TiWRu2N2 (P4mm)

This crystal was derived from ZrMoRu2N2 (P4mm; itself made from TaMoN by substitution) by replacing Zr by Ti, then replacing Mo by W.

How was it computed?
We optimised the atoms and lattice with plane-wave LDA in VASP, keeping the symmetry. For comparison we relaxed it with the machine-learned potential PET-OMat-S.

Computing times, on virtual CPUs of a shared server
Method | k-points | One run
LDA (VASP) | 12×12×4 | 1.8 min on 2 CPUs
SCAN (VASP) | 12×12×4 | 2.1 min on 4 CPUs
PET-OMat-S | n/a | under 1 s on 1 CPU
One run is the wall time to compute the 6-atom cell from scratch, at fixed geometry with those k-points, plus any analysis of its bands, orbitals and charges, which differs between methods.

A machine-learned potential finds that this structure, once disturbed, distorts and gains at least 36 meV per atom. The density of states is a broadened average over interpolated bands, and can be 20% or more from the value at the Fermi level itself.

Where are the atoms?
Tetragonal, P4mm (No. 99), with a = 2.948 Å, c = 7.951 Å
N 1a (0, 0, 0.368), 1b (1/2, 1/2, 0.631)
Ti 1b (1/2, 1/2, 0.874)
W 1a (0, 0, 0.122)
Ru 1a (0, 0, 0.650), 1b (1/2, 1/2, 0.354)

What does the calculation predict?
Property | LDA | PET-OMat-S
Formation energy (eV/atom) | −0.070 | 0.134
Volume per atom (Å³) | 11.52 | 12.06
Density of states at E_F (states/eV per atom) | 0.70 | n/a

It has no band gap in LDA, and the states at the Fermi level are mainly Ru d.

What is known of its stability?
At 0 K, PET-OMat-S finds it unstable, with imaginary vibration at the zone centre (down to 256i cm⁻¹).